Relaxed structures: AsP3

In AsP3, every As atom was replaced by Sb or Bi. Each began in the structure of AsP3, and the atoms and the lattice relaxed within its symmetry.

AsP3 (R3), relaxed in r2SCAN (VASP):
{"group": "R3", "cell": {"a": 7.915, "c": 4.549}, "sites": [["As", "3a", 0, 0, 0.9934], ["P", "9b", 0.131, 0.7662, 0.4197]]}

AsP3 (R3), relaxed in PBEsol (VASP):
{"group": "R3", "cell": {"a": 7.822, "c": 4.36}, "sites": [["As", "3a", 0, 0, 0.0144], ["P", "9b", 0.137, 0.7747, 0.4127]]}

BiP3 (R3), relaxed in r2SCAN (VASP):
{"group": "R3", "cell": {"a": 8.661, "c": 4.511}, "sites": [["Bi", "3a", 0, 0, 0.044], ["P", "9b", 0.1188, 0.7597, 0.4029]]}

BiP3 (R3), relaxed in PBEsol (VASP):
{"group": "R3", "cell": {"a": 8.59, "c": 4.337}, "sites": [["Bi", "3a", 0, 0, 0.0638], ["P", "9b", 0.1237, 0.7663, 0.3963]]}

BiP3 (R3), relaxed in LDA (GPAW):
{"group": "R3", "cell": {"a": 8.512, "c": 4.303}, "sites": [["Bi", "3a", 0, 0, 0.0646], ["P", "9b", 0.1249, 0.7679, 0.396]]}

SbP3 (R32), held on the lattice of AsP3, relaxed in r2SCAN (VASP):
{"group": "R32", "cell": {"a": 7.916, "c": 4.549}, "sites": [["P", "9d", 0, 0.5471, 0], ["Sb", "3a", 0, 0, 0]]}

SbP3 (R32), held on the lattice of AsP3, relaxed in PBEsol (VASP):
{"group": "R32", "cell": {"a": 7.824, "c": 4.359}, "sites": [["P", "9d", 0, 0.5394, 0], ["Sb", "3a", 0, 0, 0]]}
